Crystal record: HgAs2S4 (C2/m)

This crystal was derived from HgBi2S4 (C2/m) by replacing Bi by As.

Method
The geometry is from HSE06 (our DFT code, 420 eV cutoff) under symmetry constraints. Single-point runs followed with the hybrid r2SCAN50 (our DFT code). Values from r2SCAN (our DFT code) follow a separate relaxation.

Computing times, on virtual CPUs of a shared AMD EPYC server
Method | k-points | One run
HSE06 (our DFT code) | 8×8×8 | 81 s on 16 CPUs
r2SCAN (our DFT code) | 8×8×8 | 3.2 min on 2 CPUs
LMBJ (VASP) | 8×8×8 | not given
r2SCAN50 (our DFT code) | 4×4×4 | 2 min on 6 CPUs
One run is the wall time to compute the 14-atom cell from scratch, at fixed geometry with those k-points, plus any analysis of its bands, orbitals and charges, which differs between methods.

A machine-learned potential finds that this structure, once disturbed, distorts and gains at least 33 meV per atom. Spin-orbit coupling is left out of the properties listed below, though the crystal holds Hg. The formation energy's elemental references include the S8 molecule. r2SCAN50 is a global hybrid on r2SCAN. r2SCAN50 typically makes a semiconductor's gap 2.2 eV too wide.

Structure
data_HgAs2S4
_symmetry_space_group_name_H-M 'C2/m'
_symmetry_Int_Tables_number 12
_cell_length_a 14.748
_cell_length_b 3.729
_cell_length_c 14.134
_cell_angle_alpha 90
_cell_angle_beta 118.6
_cell_angle_gamma 90
loop_
_atom_site_label
_atom_site_fract_x
_atom_site_fract_y
_atom_site_fract_z
S1 0.0222 0 0.8454
S2 0.1641 0 0.654
S3 0.7017 0 0.0633
S4 0.3572 0 0.5641
Hg1 0 0 0
Hg2 0 0 0.5
As1 0.2429 0 0.3886
As2 0.3461 0 0.1124

Properties
Band gap (eV): HSE06 gives 2.23, r2SCAN gives 1.60, r2SCAN50 gives 4.30
Formation energy (eV/atom): HSE06 gives −0.107, r2SCAN gives −0.144
Volume per atom (Å³): HSE06 gives 24.38, r2SCAN gives 23.60
Harmonic-mean electron mass (m_e): r2SCAN gives 0.389

PBEsol in our DFT code disagrees on the volume per atom, giving 21.81 Å³.

Stability
At 0 K, PBEsol in our DFT code finds it unstable, with imaginary vibration at the zone centre (down to 34i cm⁻¹).